Crystal record: KAl2NbO6 (C2/c)

The starting structure is a calculated one from the Alexandria database (agm004976702).

Our DFT code relaxed the cell in PBEsol, with our DFT code's soft PAW datasets, plane waves to 420 eV, Gaussian smearing of 0.02 eV. That geometry also served for the hybrid HSE06 (VASP) and the hybrid HISS+SOC (our DFT code). A copy was also relaxed with the machine-learned potential MACE-MPA-0+D3(BJ).

Computing times, on virtual CPUs of a shared AMD EPYC server
Method | k-points | One run
PBEsol (our DFT code) | 3×3×4 | 24 s on 1 CPU
TASK (VASP) | 3×3×4 | not given
r2SCAN (GPAW) | 3×3×4 | not given
HISS+SOC (our DFT code) | 2×2×2 | 1.9 min on 2 CPUs
HSE06 (VASP) | 2×2×2 | not given
MACE-MPA-0+D3(BJ) | n/a | under 1 s on 1 CPU
One run is the wall time to compute the 20-atom cell from scratch, at fixed geometry with those k-points, plus any analysis of its bands, orbitals and charges, which differs between methods.

HISS is a doubly range-separated hybrid on PBE, with exact exchange only at middle range.

data_KAl2NbO6
_symmetry_space_group_name_H-M 'C2/c'
_symmetry_Int_Tables_number 15
_cell_length_a 8.81
_cell_length_b 11.525
_cell_length_c 6.156
_cell_angle_alpha 90
_cell_angle_beta 113.31
_cell_angle_gamma 90
loop_
_atom_site_label
_atom_site_fract_x
_atom_site_fract_y
_atom_site_fract_z
O1 0.0816 0.7151 0.0286
O2 0.384 0.0414 0.0527
O3 0.1515 0.0986 0.2237
Al1 0.3784 0.0683 0.341
K1 0 0.1029 0.75
Nb1 0 0.2021 0.25

K has 6 O at 2.68 to 2.75 Å; Nb has 4 O at 1.84 Å; Al has 5 O at 1.80 to 1.96 Å.

Property | Method and value
Band gap (eV) | PBEsol gives 4.13, HSE06 gives 5.79, HISS+SOC gives 6.59
Formation energy (eV/atom) | PBEsol gives −2.721, MACE-MPA-0+D3(BJ) gives −2.821
Volume per atom (Å³) | PBEsol gives 14.35, MACE-MPA-0+D3(BJ) gives 14.61
Harmonic-mean electron mass (m_e) | PBEsol gives 0.711
Highest TO phonon at Γ (cm⁻¹) | PBEsol gives 921, MACE-MPA-0+D3(BJ) gives 875

In PBEsol the gap is nearly direct; the valence edge is mainly O p.

At 0 K, PBEsol finds it unstable against strain.